Tetragonal In3GaAs2Bi2 from first principles

This crystal was modelled from In3GaAs2Sb2 (P-4m2; itself made from InSb by substitution) by replacing Sb by Bi.

PBE: plane-wave DFT (VASP), gave the structure
MACE-MPA-0+D3(BJ): machine-learned potential, relaxed for itself

Computing times, on virtual CPUs of a shared server
Method | k-points | One run
PBE (VASP) | 6×6×2 | 2.3 min on 1 CPU
LAK (VASP) | 6×6×2 | 6.1 min on 2 CPUs
HSE06 (VASP) | 4×4×1 | 3.3 min on 6 CPUs
MACE-MPA-0+D3(BJ) | n/a | under 1 s on 1 CPU
One run is the wall time to compute the 8-atom cell from scratch, at fixed geometry with those k-points, plus any analysis of its bands, orbitals and charges, which differs between methods.

Formation energy (eV/atom): PBE gives −0.088, MACE-MPA-0+D3(BJ) gives −0.034
Volume per atom (Å³): PBE gives 33.10, MACE-MPA-0+D3(BJ) gives 31.66
Bulk modulus (GPa): PBE gives 40, MACE-MPA-0+D3(BJ) gives 50
Highest TO phonon at Γ (cm⁻¹): PBE gives 189, MACE-MPA-0+D3(BJ) gives 209

It has no band gap in PBE.

At 0 K, PBE finds no imaginary vibration at the zone centre.

The crystal is tetragonal (P-4m2). Its primitive cell in POSCAR format:
In3GaAs2Bi2
1.0
4.5384 0 0
0 4.5384 0
0 0 12.8554
Ga As In Bi
1 2 3 2
Direct
0.5 0.5 0
0.5 0 0.3837
0 0.5 0.6163
0 0 0.7323
0 0 0.2677
0.5 0.5 0.5
0 0.5 0.1248
0.5 0 0.8752